Relaxed structures: Co2FeAl

One point defect at a time was put into Co2FeAl: Al vacancy; Fe-on-Al antisite; Co-on-Al antisite. The perfect cell has 32 atoms. Its lattice was held, and the atoms relaxed.

A neutral Al vacancy in Co2FeAl (Fm-3m), 32-atom cell, spin-polarized, relaxed in PBEsol (VASP):
{"group": "Fm-3m", "cell": {"a": 11.247}, "sites": [["Al", "4b", 0, 0, 0.5], ["Al", "24d", 0, 0.25, 0.25], ["Co", "32f", 0.1214, 0.1214, 0.1214], ["Co", "32f", 0.1249, 0.1249, 0.3751], ["Fe", "8c", 0.25, 0.25, 0.25], ["Fe", "24e", 0, 0, 0.2478]]}

A neutral Fe-on-Al antisite in Co2FeAl (Fm-3m), 32-atom cell, spin-polarized, relaxed in PBEsol (VASP):
{"group": "Fm-3m", "cell": {"a": 11.247}, "sites": [["Al", "4b", 0, 0, 0.5], ["Al", "24d", 0, 0.25, 0.25], ["Co", "32f", 0.1233, 0.1233, 0.1233], ["Co", "32f", 0.1254, 0.1254, 0.3746], ["Fe", "4a", 0, 0, 0], ["Fe", "8c", 0.25, 0.25, 0.25], ["Fe", "24e", 0, 0, 0.2506]]}

A neutral Co-on-Al antisite in Co2FeAl (Fm-3m), 32-atom cell, spin-polarized, relaxed in PBEsol (VASP):
{"group": "Fm-3m", "cell": {"a": 11.247}, "sites": [["Al", "4b", 0, 0, 0.5], ["Al", "24d", 0, 0.25, 0.25], ["Co", "4a", 0, 0, 0], ["Co", "32f", 0.124, 0.124, 0.124], ["Co", "32f", 0.1252, 0.1252, 0.3748], ["Fe", "8c", 0.25, 0.25, 0.25], ["Fe", "24e", 0, 0, 0.2481]]}
